Relaxed structures: InFe3O6

Biaxial strain was applied to InFe3O6 in the (0001) plane. Positive strain is tensile. The atoms and the rest of the lattice relaxed, so that the only stress is the imposed one.

InFe3O6 (R3), -2% biaxial strain in the (0001) plane, spin-polarized, relaxed in PBEsol (GPAW):
{"group": "R3", "cell": {"a": 5.032, "c": 14.122}, "sites": [["Fe", "3a", 0, 0, 0.1448], ["Fe", "3a", 0, 0, 0.3555], ["Fe", "3a", 0, 0, 0.8511], ["In", "3a", 0, 0, 0.6402], ["O", "9b", 0.0228, 0.3458, 0.4194], ["O", "9b", 0.0592, 0.6995, 0.9167]]}

InFe3O6 (R3), -1% biaxial strain in the (0001) plane, spin-polarized, relaxed in PBEsol (GPAW):
{"group": "R3", "cell": {"a": 5.084, "c": 13.975}, "sites": [["Fe", "3a", 0, 0, 0.1438], ["Fe", "3a", 0, 0, 0.3562], ["Fe", "3a", 0, 0, 0.8521], ["In", "3a", 0, 0, 0.6393], ["O", "9b", 0.0233, 0.3462, 0.4195], ["O", "9b", 0.0589, 0.6985, 0.9167]]}

InFe3O6 (R3), +1% biaxial strain in the (0001) plane, spin-polarized, relaxed in PBEsol (GPAW):
{"group": "R3", "cell": {"a": 5.187, "c": 13.689}, "sites": [["Fe", "3a", 0, 0, 0.1458], ["Fe", "3a", 0, 0, 0.6426], ["Fe", "3a", 0, 0, 0.8579], ["In", "3a", 0, 0, 0.3623], ["O", "9b", 0.0107, 0.3201, 0.2472], ["O", "9b", 0.0282, 0.6366, 0.4166]]}

InFe3O6 (R3), +2% biaxial strain in the (0001) plane, spin-polarized, relaxed in PBEsol (GPAW):
{"group": "R3", "cell": {"a": 5.238, "c": 13.55}, "sites": [["Fe", "3a", 0, 0, 0.1448], ["Fe", "3a", 0, 0, 0.6421], ["Fe", "3a", 0, 0, 0.8586], ["In", "3a", 0, 0, 0.3631], ["O", "9b", 0.0109, 0.3201, 0.2472], ["O", "9b", 0.0285, 0.6375, 0.4167]]}

InFe3O6 (R3), +2% biaxial strain in the (0001) plane, other dimensions held, spin-polarized, relaxed in PBEsol (GPAW):
{"group": "R3", "cell": {"a": 5.238, "c": 13.832}, "sites": [["Fe", "3a", 0, 0, 0.1451], ["Fe", "3a", 0, 0, 0.6425], ["Fe", "3a", 0, 0, 0.8576], ["In", "3a", 0, 0, 0.3614], ["O", "9b", 0.01, 0.3203, 0.2474], ["O", "9b", 0.028, 0.638, 0.417]]}
